Crystal record: Hf2NiS4 (Cm)

This crystal was built from Zr2NiS4 (Cm) by replacing Zr by Hf.

The geometry is from HSE06 (our DFT code, 420 eV cutoff) under symmetry constraints. Values from r2SCAN (our DFT code) and AM05+U (VASP; U = 6.4 eV on Ni d) follow a separate relaxation.

Computing times, on virtual CPUs of a shared AMD EPYC server
Method | k-points | One run
HSE06 (our DFT code) | 7×5×7 | 76 s on 4 CPUs
r2SCAN (our DFT code) | 7×5×7 | 78 s on 1 CPU
AM05+U (VASP) | 7×5×7 | not given
r2SCAN+rVV10 (our DFT code) | 7×5×7 | 45 s on 1 CPU
PBEsol+DMFT (w2dynamics) | 10×6×10 | not given
One run is the wall time to compute the 7-atom cell from scratch, at fixed geometry with those k-points, plus any analysis of its bands, orbitals and charges, which differs between methods. DMFT's k-points and times are for primitive cells, which can have fewer atoms, and one run covers its bands and all the iterations of its loop.

The properties listed below are for a state with no moment on Ni. The formation energy's elemental references include the S8 molecule.

data_Hf2NiS4
_symmetry_space_group_name_H-M 'Cm'
_symmetry_Int_Tables_number 8
_cell_length_a 13.225
_cell_length_b 3.66
_cell_length_c 6.254
_cell_angle_alpha 90
_cell_angle_beta 118.13
_cell_angle_gamma 90
loop_
_atom_site_label
_atom_site_fract_x
_atom_site_fract_y
_atom_site_fract_z
S1 0.051 0 0.3929
S2 0.2999 0 0.3038
S3 0.5474 0 0.8739
S4 0.8009 0 0.8029
Ni1 0.0015 0 0.999
Hf1 0.1777 0 0.8531
Hf2 0.6697 0 0.3309

Property | Method and value
Band gap (eV) | HSE06 gives 0.93, r2SCAN gives 0.29, AM05+U gives 0.20
Formation energy (eV/atom) | HSE06 gives −1.514, r2SCAN gives −1.556
Volume per atom (Å³) | HSE06 gives 19.07, r2SCAN gives 18.97, AM05+U gives 18.02

Dynamical mean-field theory (PBEsol+DMFT in w2dynamics; U = 8.5 eV and J = 0.93 eV on Ni d; a static U of 3 eV on S p) describes the paramagnet at 600 K. Such results depend on U and J, and a gap is typically 0.6 eV off. The paramagnet is an insulator, whose states are 70% Ni d just below the gap and 15% just above. It has a gap of about 0.3 eV and no large unscreened d moment.

At 0 K, HSE06 finds no imaginary vibration at the zone centre.